Relaxed structures: MgHgS2

One point defect at a time was put into MgHgS2: S vacancy (next to 3 Hg and 1 Mg); Hg vacancy; Mg-on-Hg antisite. The perfect cell has 28 atoms. Its lattice was held, and the atoms relaxed.

A neutral Hg vacancy in MgHgS2 (R3m), 28-atom cell, spin-polarized, relaxed in PBE (VASP):
{"group": "R3", "cell": {"a": 10.971, "c": 20.096}, "sites": [["Hg", "9b", 0.0528, 0.8027, 0.0957], ["Hg", "9b", 0.1463, 0.4162, 0.4309], ["Mg", "3a", 0, 0, 0.9311], ["Mg", "9b", 0.0462, 0.8101, 0.5961], ["Mg", "9b", 0.1423, 0.4276, 0.9309], ["S", "3a", 0, 0, 0.2901], ["S", "3a", 0, 0, 0.8063], ["S", "9b", 0.0411, 0.8237, 0.4728], ["S", "9b", 0.0462, 0.8087, 0.9657], ["S", "9b", 0.1421, 0.4286, 0.3003], ["S", "9b", 0.1446, 0.4267, 0.806]]}

A neutral Mg-on-Hg antisite in MgHgS2 (R3m), 28-atom cell, relaxed in PBE (VASP):
{"group": "R3", "cell": {"a": 10.971, "c": 20.096}, "sites": [["Hg", "9b", 0.0505, 0.8088, 0.094], ["Hg", "9b", 0.1429, 0.4257, 0.4279], ["Mg", "3a", 0, 0, 0.4273], ["Mg", "3a", 0, 0, 0.9304], ["Mg", "9b", 0.0478, 0.8105, 0.5962], ["Mg", "9b", 0.1446, 0.4304, 0.9309], ["S", "3a", 0, 0, 0.3041], ["S", "3a", 0, 0, 0.8073], ["S", "9b", 0.0452, 0.8182, 0.4731], ["S", "9b", 0.0471, 0.8086, 0.9648], ["S", "9b", 0.1426, 0.4278, 0.2987], ["S", "9b", 0.1451, 0.4285, 0.8079]]}
